Relaxed structures: RhAl

Biaxial strain was applied to RhAl in the (110) plane. Positive strain is tensile. The atoms and the rest of the lattice relaxed, so that the only stress is the imposed one.

RhAl (Pm-3m), relaxed in r2SCAN-L (VASP):
{"group": "Pm-3m", "cell": {"a": 2.989}, "sites": [["Al", "1b", 0.5, 0.5, 0.5], ["Rh", "1a", 0, 0, 0]]}

RhAl (Pm-3m), relaxed in HSE03 (our DFT code):
{"group": "Pm-3m", "cell": {"a": 2.971}, "sites": [["Al", "1b", 0.5, 0.5, 0.5], ["Rh", "1a", 0, 0, 0]]}

RhAl (Pm-3m), relaxed in rev-vdW-DF2 (CP2K):
{"group": "Pm-3m", "cell": {"a": 2.998}, "sites": [["Al", "1b", 0.5, 0.5, 0.5], ["Rh", "1a", 0, 0, 0]]}

RhAl (Pm-3m), -1% biaxial strain in the (110) plane, relaxed in PBEsol (our DFT code):
{"group": "Cmmm", "cell": {"a": 4.161, "b": 4.235, "c": 2.942}, "sites": [["Al", "2c", 0, 0.5, 0.5], ["Rh", "2a", 0, 0, 0]]}

RhAl (Pm-3m), -1% biaxial strain in the (110) plane, relaxed in r2SCAN-L (VASP):
{"group": "Cmmm", "cell": {"a": 4.185, "b": 4.26, "c": 2.959}, "sites": [["Al", "2c", 0, 0.5, 0.5], ["Rh", "2a", 0, 0, 0]]}

RhAl (Pm-3m), -1% biaxial strain in the (110) plane, relaxed in r2SCAN+rVV10 (VASP):
{"group": "Cmmm", "cell": {"a": 4.165, "b": 4.237, "c": 2.945}, "sites": [["Al", "2c", 0, 0.5, 0.5], ["Rh", "2a", 0, 0, 0]]}

RhAl (Pm-3m), -1% biaxial strain in the (110) plane, relaxed in HSE06 (our DFT code):
{"group": "Cmmm", "cell": {"a": 4.156, "b": 4.228, "c": 2.939}, "sites": [["Al", "2c", 0, 0.5, 0.5], ["Rh", "2a", 0, 0, 0]]}

RhAl (Pm-3m), -1% biaxial strain in the (110) plane, relaxed in HSE03 (our DFT code):
{"group": "Cmmm", "cell": {"a": 4.159, "b": 4.231, "c": 2.941}, "sites": [["Al", "2c", 0, 0.5, 0.5], ["Rh", "2a", 0, 0, 0]]}

RhAl (Pm-3m), -1% biaxial strain in the (110) plane, relaxed in rev-vdW-DF2 (CP2K):
{"group": "Cmmm", "cell": {"a": 4.198, "b": 4.272, "c": 2.968}, "sites": [["Al", "2c", 0, 0.5, 0.5], ["Rh", "2a", 0, 0, 0]]}

RhAl (Pm-3m), -2% biaxial strain in the (110) plane, relaxed in PBEsol (our DFT code):
{"group": "Cmmm", "cell": {"a": 4.119, "b": 4.267, "c": 2.913}, "sites": [["Al", "2c", 0, 0.5, 0.5], ["Rh", "2a", 0, 0, 0]]}

RhAl (Pm-3m), -2% biaxial strain in the (110) plane, relaxed in r2SCAN-L (VASP):
{"group": "Cmmm", "cell": {"a": 4.142, "b": 4.292, "c": 2.929}, "sites": [["Al", "2c", 0, 0.5, 0.5], ["Rh", "2a", 0, 0, 0]]}

RhAl (Pm-3m), -2% biaxial strain in the (110) plane, relaxed in r2SCAN+rVV10 (VASP):
{"group": "Cmmm", "cell": {"a": 4.123, "b": 4.268, "c": 2.915}, "sites": [["Al", "2c", 0, 0.5, 0.5], ["Rh", "2a", 0, 0, 0]]}

RhAl (Pm-3m), -2% biaxial strain in the (110) plane, relaxed in HSE06 (our DFT code):
{"group": "Cmmm", "cell": {"a": 4.114, "b": 4.258, "c": 2.909}, "sites": [["Al", "2c", 0, 0.5, 0.5], ["Rh", "2a", 0, 0, 0]]}

RhAl (Pm-3m), -2% biaxial strain in the (110) plane, relaxed in HSE03 (our DFT code):
{"group": "Cmmm", "cell": {"a": 4.117, "b": 4.261, "c": 2.911}, "sites": [["Al", "2c", 0, 0.5, 0.5], ["Rh", "2a", 0, 0, 0]]}

RhAl (Pm-3m), -2% biaxial strain in the (110) plane, relaxed in rev-vdW-DF2 (CP2K):
{"group": "Cmmm", "cell": {"a": 4.155, "b": 4.305, "c": 2.938}, "sites": [["Al", "2c", 0, 0.5, 0.5], ["Rh", "2a", 0, 0, 0]]}

RhAl (Pm-3m), -3% biaxial strain in the (110) plane, relaxed in r2SCAN (our DFT code):
{"group": "Cmmm", "cell": {"a": 4.085, "b": 4.304, "c": 2.888}, "sites": [["Al", "2c", 0, 0.5, 0.5], ["Rh", "2a", 0, 0, 0]]}

RhAl (Pm-3m), -3% biaxial strain in the (110) plane, relaxed in PBEsol (our DFT code):
{"group": "Cmmm", "cell": {"a": 4.077, "b": 4.298, "c": 2.883}, "sites": [["Al", "2c", 0, 0.5, 0.5], ["Rh", "2a", 0, 0, 0]]}

RhAl (Pm-3m), -3% biaxial strain in the (110) plane, relaxed in LDA (Quantum ESPRESSO):
{"group": "Cmmm", "cell": {"a": 4.048, "b": 4.27, "c": 2.862}, "sites": [["Al", "2c", 0, 0.5, 0.5], ["Rh", "2a", 0, 0, 0]]}

RhAl (Pm-3m), -3% biaxial strain in the (110) plane, relaxed in r2SCAN-L (VASP):
{"group": "Cmmm", "cell": {"a": 4.1, "b": 4.323, "c": 2.899}, "sites": [["Al", "2c", 0, 0.5, 0.5], ["Rh", "2a", 0, 0, 0]]}

RhAl (Pm-3m), -3% biaxial strain in the (110) plane, relaxed in r2SCAN+rVV10 (VASP):
{"group": "Cmmm", "cell": {"a": 4.081, "b": 4.299, "c": 2.886}, "sites": [["Al", "2c", 0, 0.5, 0.5], ["Rh", "2a", 0, 0, 0]]}

RhAl (Pm-3m), -3% biaxial strain in the (110) plane, relaxed in HSE06 (our DFT code):
{"group": "Cmmm", "cell": {"a": 4.072, "b": 4.288, "c": 2.879}, "sites": [["Al", "2c", 0, 0.5, 0.5], ["Rh", "2a", 0, 0, 0]]}

RhAl (Pm-3m), -3% biaxial strain in the (110) plane, relaxed in HSE03 (our DFT code):
{"group": "Cmmm", "cell": {"a": 4.075, "b": 4.291, "c": 2.881}, "sites": [["Al", "2c", 0, 0.5, 0.5], ["Rh", "2a", 0, 0, 0]]}

RhAl (Pm-3m), -3% biaxial strain in the (110) plane, relaxed in rev-vdW-DF2 (CP2K):
{"group": "Cmmm", "cell": {"a": 4.113, "b": 4.337, "c": 2.908}, "sites": [["Al", "2c", 0, 0.5, 0.5], ["Rh", "2a", 0, 0, 0]]}

RhAl (Pm-3m), -3% biaxial strain in the (110) plane, other dimensions held, relaxed in r2SCAN (our DFT code):
{"group": "Cmmm", "cell": {"a": 4.085, "b": 4.211, "c": 2.888}, "sites": [["Al", "2c", 0, 0.5, 0.5], ["Rh", "2a", 0, 0, 0]]}

RhAl (Pm-3m), -3% biaxial strain in the (110) plane, other dimensions held, relaxed in PBEsol (our DFT code):
{"group": "Cmmm", "cell": {"a": 4.077, "b": 4.203, "c": 2.883}, "sites": [["Al", "2c", 0, 0.5, 0.5], ["Rh", "2a", 0, 0, 0]]}

RhAl (Pm-3m), -3% biaxial strain in the (110) plane, other dimensions held, relaxed in r2SCAN-L (VASP):
{"group": "Cmmm", "cell": {"a": 4.1, "b": 4.227, "c": 2.899}, "sites": [["Al", "2c", 0, 0.5, 0.5], ["Rh", "2a", 0, 0, 0]]}

RhAl (Pm-3m), -3% biaxial strain in the (110) plane, other dimensions held, relaxed in r2SCAN+rVV10 (VASP):
{"group": "Cmmm", "cell": {"a": 4.081, "b": 4.207, "c": 2.886}, "sites": [["Al", "2c", 0, 0.5, 0.5], ["Rh", "2a", 0, 0, 0]]}

RhAl (Pm-3m), -3% biaxial strain in the (110) plane, other dimensions held, relaxed in HSE06 (our DFT code):
{"group": "Cmmm", "cell": {"a": 4.072, "b": 4.198, "c": 2.879}, "sites": [["Al", "2c", 0, 0.5, 0.5], ["Rh", "2a", 0, 0, 0]]}

RhAl (Pm-3m), -3% biaxial strain in the (110) plane, other dimensions held, relaxed in HSE03 (our DFT code):
{"group": "Cmmm", "cell": {"a": 4.075, "b": 4.201, "c": 2.881}, "sites": [["Al", "2c", 0, 0.5, 0.5], ["Rh", "2a", 0, 0, 0]]}

RhAl (Pm-3m), -3% biaxial strain in the (110) plane, other dimensions held, relaxed in rev-vdW-DF2 (CP2K):
{"group": "Cmmm", "cell": {"a": 4.113, "b": 4.24, "c": 2.908}, "sites": [["Al", "2c", 0, 0.5, 0.5], ["Rh", "2a", 0, 0, 0]]}
